Relaxed structures: Co3Ga

In Co3Ga, the spins of the Co atoms were started parallel, alternating in sign from one plane of Co to the next, or absent. Indices refer to the conventional cell of the ordered crystal (Cmcm). On the tetragonal axes of the simpler crystal in which Ga and Co aren't told apart, (001) is of the type {110}. The atoms, the lattice and the sizes of the moments relaxed in each state.

Co3Ga (Cmcm), spins ferromagnetic, relaxed in PBEsol (GPAW):
{"group": "Cmcm", "cell": {"a": 6.522, "b": 7.408, "c": 3.676}, "sites": [["Co", "4c", 0, 0.1084, 0.75], ["Co", "8g", 0.2427, 0.3799, 0.75], ["Ga", "4c", 0, 0.355, 0.25]]}

Co3Ga (Cmcm), spins ferromagnetic, relaxed in LDA (our DFT code):
{"group": "Cmcm", "cell": {"a": 6.457, "b": 7.266, "c": 3.605}, "sites": [["Co", "4c", 0, 0.107, 0.75], ["Co", "8g", 0.2414, 0.3807, 0.75], ["Ga", "4c", 0, 0.3529, 0.25]]}

Co3Ga (Cmcm), spins ferromagnetic, relaxed in r2SCAN (our DFT code) (doubtful):
{"group": "Cmcm", "cell": {"a": 6.884, "b": 7.339, "c": 3.658}, "sites": [["Co", "4c", 0, 0.113, 0.75], ["Co", "8g", 0.2447, 0.3779, 0.75], ["Ga", "4c", 0, 0.3576, 0.25]]}

Co3Ga (Cmcm), spins ferromagnetic, relaxed in HISS (our DFT code) (doubtful):
{"group": "Cmcm", "cell": {"a": 7.006, "b": 7.594, "c": 3.722}, "sites": [["Co", "4c", 0, 0.1154, 0.75], ["Co", "8g", 0.2369, 0.3801, 0.75], ["Ga", "4c", 0, 0.3445, 0.25]]}

Co3Ga (Cmcm), no spin, relaxed in PBEsol (GPAW):
{"group": "Cmcm", "cell": {"a": 6.737, "b": 7.216, "c": 3.584}, "sites": [["Co", "4c", 0, 0.1103, 0.75], ["Co", "8g", 0.25, 0.3795, 0.75], ["Ga", "4c", 0, 0.3584, 0.25]]}

Co3Ga (Cmcm), no spin, relaxed in LDA (our DFT code):
{"group": "Cmcm", "cell": {"a": 6.631, "b": 7.113, "c": 3.536}, "sites": [["Co", "4c", 0, 0.1103, 0.75], ["Co", "8g", 0.2491, 0.3793, 0.75], ["Ga", "4c", 0, 0.3584, 0.25]]}

Co3Ga (Cmcm), no spin, relaxed in r2SCAN (our DFT code):
{"group": "Cmcm", "cell": {"a": 6.704, "b": 7.211, "c": 3.581}, "sites": [["Co", "4c", 0, 0.1108, 0.75], ["Co", "8g", 0.2498, 0.3796, 0.75], ["Ga", "4c", 0, 0.3591, 0.25]]}

Co3Ga (Cmcm), no spin, relaxed in HISS (our DFT code):
{"group": "Cmcm", "cell": {"a": 6.625, "b": 7.266, "c": 3.563}, "sites": [["Co", "4c", 0, 0.1024, 0.75], ["Co", "8g", 0.2466, 0.3879, 0.75], ["Ga", "4c", 0, 0.3536, 0.25]]}

Co3Ga (Cmcm), no spin, relaxed in HSE06 (our DFT code):
{"group": "Cmcm", "cell": {"a": 6.651, "b": 7.303, "c": 3.583}, "sites": [["Co", "4c", 0, 0.1014, 0.75], ["Co", "8g", 0.2456, 0.3872, 0.75], ["Ga", "4c", 0, 0.3524, 0.25]]}
